Relaxed structures: Pb3SnS3Se

One point defect at a time was put into Pb3SnS3Se: Pb-on-Sn antisite (next to 6 S); Se-on-Sn antisite (next to 3 S and 3 Se); Pb vacancy (site 6 of 6). The perfect cell has 48 atoms. Its lattice was held, and the atoms relaxed.

Pb3SnS3Se (Cm), relaxed in PBEsol (our DFT code):
{"group": "Cm", "cell": {"a": 7.24, "b": 4.18, "c": 27.408, "beta": 95.05}, "sites": [["Pb", "2a", 0.0013, 0, 0.0031], ["Pb", "2a", 0.1232, 0.5, 0.8691], ["Pb", "2a", 0.1265, 0, 0.3763], ["Pb", "2a", 0.2487, 0, 0.7449], ["Pb", "2a", 0.2514, 0.5, 0.2518], ["Pb", "2a", 0.3763, 0, 0.1274], ["S", "2a", 0.0598, 0.5, 0.6811], ["S", "2a", 0.0619, 0, 0.1887], ["S", "2a", 0.1873, 0.5, 0.0643], ["S", "2a", 0.1873, 0, 0.5644], ["S", "2a", 0.4348, 0.5, 0.8059], ["S", "2a", 0.4366, 0, 0.3133], ["Se", "2a", 0.3112, 0, 0.9352], ["Se", "2a", 0.3134, 0.5, 0.4431], ["Sn", "2a", 0.0041, 0.5, 0.5072], ["Sn", "2a", 0.3761, 0.5, 0.6241]]}

Pb3SnS3Se (Cm), relaxed in optB88-vdW (CP2K):
{"group": "Cm", "cell": {"a": 7.425, "b": 4.287, "c": 28.251, "beta": 95.03}, "sites": [["Pb", "2a", 0.0017, 0, 0.0038], ["Pb", "2a", 0.1266, 0.5, 0.8709], ["Pb", "2a", 0.1318, 0, 0.3754], ["Pb", "2a", 0.2531, 0.5, 0.2515], ["Pb", "2a", 0.2588, 0, 0.7471], ["Pb", "2a", 0.3767, 0, 0.1276], ["S", "2a", 0.0529, 0.5, 0.6827], ["S", "2a", 0.0545, 0, 0.1876], ["S", "2a", 0.1789, 0, 0.5636], ["S", "2a", 0.1804, 0.5, 0.0637], ["S", "2a", 0.4287, 0.5, 0.807], ["S", "2a", 0.4288, 0, 0.3116], ["Se", "2a", 0.3055, 0, 0.9356], ["Se", "2a", 0.3063, 0.5, 0.4406], ["Sn", "2a", 0.0181, 0.5, 0.5061], ["Sn", "2a", 0.3972, 0.5, 0.6253]]}

A neutral Pb-on-Sn antisite (next to 6 S) in Pb3SnS3Se (Cm), 48-atom cell, relaxed in PBEsol (our DFT code):
48
Lattice="6.2697 3.6198 0 0 7.2397 0 -2.0899 1.2066 27.3019" pbc="T T T"
Se 0.001 4.824 1.754
Se 4.182 4.826 1.754
Se 2.094 8.444 1.755
Pb 0 2.413 3.557
Pb 2.088 6.033 3.558
Pb 4.179 9.655 3.558
S 2.092 3.618 5.28
S 0.003 7.239 5.28
S 4.181 7.239 5.261
Pb -0.008 4.824 6.939
Pb 4.177 4.835 6.939
Pb 2.095 8.444 6.939
S 0.037 2.392 8.67
S 2.055 6.008 8.67
S 4.184 9.696 8.67
Sn 2.085 3.623 10.26
Sn -0.005 7.242 10.26
Pb 4.176 7.242 10.269
S 0.038 4.844 11.918
S 4.183 4.785 11.918
S 2.059 8.464 11.922
Sn -0.01 2.419 13.48
Sn 2.085 6.04 13.481
Sn 4.172 9.654 13.481
Se 2.094 3.616 15.221
Se 0.005 7.238 15.221
Se 4.184 7.237 15.236
Pb -0.006 4.829 17.05
Pb 4.175 4.831 17.05
Pb 2.086 8.448 17.05
S 0.004 2.411 18.76
S 2.097 6.03 18.761
S 4.186 9.648 18.761
Pb 2.086 3.622 20.438
Pb -0.004 7.242 20.438
Pb 4.175 7.242 20.438
S 0.005 4.824 22.154
S 4.185 4.823 22.154
S 2.094 8.444 22.154
Pb -0.003 2.415 23.827
Pb 2.087 6.035 23.827
Pb 4.177 9.655 23.827
S 2.094 3.618 25.543
S 0.003 7.237 25.543
S 4.184 7.237 25.543
Pb -0.002 4.827 27.21
Pb 4.178 4.828 27.21
Pb 2.088 8.447 27.21

A neutral Pb-on-Sn antisite (next to 6 S) in Pb3SnS3Se (Cm), 48-atom cell, relaxed in optB88-vdW (CP2K):
48
Lattice="6.4302 3.7125 0 0 7.425 0 -2.1434 1.2375 28.1419" pbc="T T T"
Se 0.028 4.932 1.813
Se 4.317 4.934 1.813
Se 2.17 8.647 1.82
Pb -0.019 2.486 3.614
Pb 2.128 6.198 3.616
Pb 4.27 9.907 3.616
S 2.177 3.683 5.434
S 0.042 7.411 5.434
S 4.303 7.416 5.422
Pb -0.055 4.987 7.097
Pb 4.227 4.979 7.097
Pb 2.099 8.688 7.089
S 0.05 2.446 8.943
S 2.146 6.117 8.914
S 4.35 9.933 8.914
Sn 2.032 3.784 10.529
Sn -0.118 7.485 10.529
Pb 4.202 7.474 10.547
S 0.057 4.911 12.294
S 4.349 4.92 12.294
S 2.171 8.647 12.36
Sn -0.075 2.518 13.895
Sn 2.062 6.251 13.909
Sn 4.191 9.938 13.909
Se 2.187 3.687 15.765
Se 0.044 7.4 15.765
Se 4.317 7.407 15.76
Pb -0.033 4.971 17.577
Pb 4.253 4.968 17.577
Pb 2.11 8.682 17.576
S 0.041 2.451 19.393
S 2.187 6.158 19.388
S 4.334 9.877 19.388
Pb 2.132 3.718 21.059
Pb -0.011 7.432 21.059
Pb 4.277 7.43 21.059
S 0.04 4.926 22.872
S 4.328 4.927 22.872
S 2.183 8.639 22.874
Pb -0.001 2.476 24.539
Pb 2.142 6.189 24.539
Pb 4.285 9.901 24.539
S 2.18 3.692 26.354
S 0.036 7.403 26.354
S 4.322 7.405 26.355
Pb -0.002 4.952 28.016
Pb 4.284 4.95 28.016
Pb 2.143 8.663 28.017

A neutral Se-on-Sn antisite (next to 3 S and 3 Se) in Pb3SnS3Se (Cm), 48-atom cell, relaxed in PBEsol (our DFT code):
48
Lattice="6.2697 3.6198 0 0 7.2397 0 -2.0899 1.2066 27.3019" pbc="T T T"
Se -0.055 4.851 1.761
Se 4.131 4.855 1.757
Se 2.042 8.482 1.761
Pb -0.064 2.459 3.556
Pb 2.036 6.064 3.562
Pb 4.108 9.685 3.556
S 2 3.676 5.249
S 4.086 7.29 5.249
S -0.056 7.272 5.328
Pb -0.103 4.874 6.938
Pb 1.997 8.512 6.938
Pb 4.086 4.88 6.961
S 1.931 6.125 8.518
S -0.141 2.32 8.75
S 4.19 9.821 8.75
Sn 0.023 7.226 10.132
Sn 1.809 3.732 10.361
Sn 3.942 7.427 10.361
S -0.33 4.576 11.942
S 2.142 8.857 11.942
S 4.674 4.541 12.233
Se 2.764 5.644 12.327
Sn 0.13 2.469 13.695
Sn 4.197 9.513 13.695
Se 2.21 3.589 15.294
Se 0.03 7.223 15.251
Se 4.267 7.152 15.294
Pb 0.071 4.808 17.034
Pb 2.141 8.394 17.034
Pb 4.297 4.759 17.055
S 0.066 2.399 18.774
S 2.112 6.02 18.82
S 4.225 9.602 18.774
Pb 2.13 3.61 20.429
Pb 0.049 7.211 20.437
Pb 4.208 7.21 20.429
S 0.014 4.818 22.162
S 4.185 4.823 22.182
S 2.104 8.438 22.162
Pb 0.002 2.41 23.821
Pb 2.094 6.03 23.822
Pb 4.184 9.653 23.821
S 2.072 3.631 25.553
S 4.161 7.249 25.553
S -0.024 7.254 25.553
Pb -0.029 4.846 27.207
Pb 4.149 4.844 27.207
Pb 2.059 8.461 27.207

A neutral Se-on-Sn antisite (next to 3 S and 3 Se) in Pb3SnS3Se (Cm), 48-atom cell, relaxed in optB88-vdW (CP2K):
48
Lattice="6.4302 3.7125 0 0 7.425 0 -2.1434 1.2375 28.1419" pbc="T T T"
Se -0.089 4.989 1.832
Se 4.212 4.993 1.824
Se 2.065 8.72 1.832
Pb -0.08 2.535 3.596
Pb 2.074 6.227 3.613
Pb 4.195 9.939 3.596
S 2.009 3.797 5.408
S 4.146 7.499 5.408
S -0.08 7.471 5.478
Pb -0.106 5.03 7.06
Pb 4.147 5.031 7.114
Pb 2.021 8.714 7.06
S 1.959 6.294 8.727
S -0.205 2.385 9.021
S 4.262 10.122 9.021
Sn -0.029 7.442 10.353
Sn 1.863 3.802 10.641
Sn 4.069 7.623 10.641
S -0.354 4.67 12.297
S 2.208 9.109 12.297
Se 2.935 5.73 12.64
S 4.863 4.617 12.654
Sn 0.178 2.551 14.103
Sn 4.31 9.707 14.103
Se 0.071 7.384 15.807
Se 2.277 3.651 15.854
Se 4.407 7.34 15.854
Pb 0.09 4.913 17.579
Pb 4.454 4.853 17.563
Pb 2.22 8.603 17.579
S 0.064 2.446 19.426
S 4.344 9.859 19.426
S 2.184 6.164 19.484
Pb 2.208 3.689 21.055
Pb 0.08 7.379 21.067
Pb 4.34 7.381 21.055
S 0.009 4.947 22.91
S 4.285 4.951 22.921
S 2.151 8.656 22.91
Pb 0.017 2.464 24.537
Pb 2.161 6.177 24.54
Pb 4.305 9.891 24.537
S 2.106 3.735 26.386
S 4.249 7.446 26.386
S -0.046 7.451 26.382
Pb -0.031 4.971 28.014
Pb 4.251 4.971 28.01
Pb 2.11 8.678 28.014

A neutral Pb vacancy (site 6 of 6) in Pb3SnS3Se (Cm), 48-atom cell, relaxed in PBEsol (our DFT code):
47
Lattice="6.2697 3.6198 0 0 7.2397 0 -2.0899 1.2066 27.3019" pbc="T T T"
Se 4.179 4.826 1.784
Se 2.09 8.447 1.784
Se -0.001 4.827 1.888
Pb -0.002 2.407 3.507
Pb 2.094 6.038 3.507
Pb 4.173 9.657 3.508
S 2.082 3.625 5.396
S 0.001 7.231 5.395
S 4.187 7.243 5.395
Pb -0.003 4.828 6.956
Pb 4.178 4.827 6.951
Pb 2.089 8.448 6.951
S 0 2.408 8.801
S 2.095 6.035 8.801
S 4.176 9.655 8.797
Sn 2.09 3.62 10.296
Sn -0.001 7.241 10.296
Sn 4.178 7.24 10.296
S 0.001 4.826 11.867
S 4.18 4.828 11.869
S 2.089 8.446 11.869
Sn 0.001 2.414 13.471
Sn 2.09 6.032 13.471
Sn 4.183 9.651 13.467
Se 2.1 3.614 15.083
Se -0.009 7.237 15.084
Se 4.178 7.248 15.084
Pb 0.007 4.823 17.102
Pb 4.183 4.831 17.103
Pb 2.087 8.442 17.103
S 4.181 9.652 18.566
S 0 2.414 18.658
S 2.09 6.033 18.658
Pb 2.114 3.606 20.568
Pb -0.02 7.227 20.567
Pb 4.181 7.263 20.567
S 0.081 4.78 22.069
S 4.18 4.919 22.073
S 2.01 8.399 22.073
Pb 0.001 2.414 23.839
Pb 2.09 6.032 23.839
S 1.998 3.673 25.577
S 4.179 7.134 25.572
S 0.091 7.293 25.572
Pb -0.03 4.844 27.096
Pb 2.118 8.462 27.096
Pb 4.18 12.034 27.096

A neutral Pb vacancy (site 6 of 6) in Pb3SnS3Se (Cm), 48-atom cell, relaxed in optB88-vdW (CP2K):
47
Lattice="6.4302 3.7125 0 0 7.425 0 -2.1434 1.2375 28.1419" pbc="T T T"
Se 4.287 4.95 1.843
Se 2.143 8.662 1.843
Se 0 4.95 1.955
Pb -0.001 2.474 3.576
Pb 2.144 6.189 3.576
Pb 4.285 9.901 3.576
S 2.135 3.717 5.553
S 0 7.414 5.552
S 4.296 7.43 5.552
Pb 4.285 4.949 7.12
Pb -0.004 4.952 7.121
Pb 2.143 8.664 7.12
S 4.281 9.904 9.044
S 0 2.466 9.05
S 2.151 6.191 9.05
Sn 2.144 3.712 10.588
Sn -0.001 7.43 10.588
Sn 4.282 7.424 10.588
S 0.004 4.948 12.238
S 4.287 4.955 12.234
S 2.139 8.66 12.234
Sn 0.001 2.478 13.919
Sn 2.141 6.185 13.919
Sn 4.291 9.898 13.919
Se 2.151 3.708 15.569
Se -0.009 7.421 15.57
Se 4.286 7.434 15.57
Pb 0.002 4.949 17.668
Pb 4.289 4.95 17.668
Pb 2.145 8.661 17.668
S 4.287 9.9 19.141
S 0 2.475 19.239
S 2.144 6.188 19.239
Pb 2.159 3.704 21.232
Pb -0.012 7.416 21.232
Pb 4.288 7.44 21.232
S 0.093 4.896 22.754
S 4.287 5.057 22.756
S 2.051 8.608 22.756
Pb 0.001 2.475 24.578
Pb 2.144 6.187 24.578
S 2.04 3.772 26.372
S 4.287 7.305 26.37
S 0.104 7.485 26.37
Pb -0.02 4.961 27.91
Pb 2.162 8.673 27.911
Pb 4.287 12.353 27.911
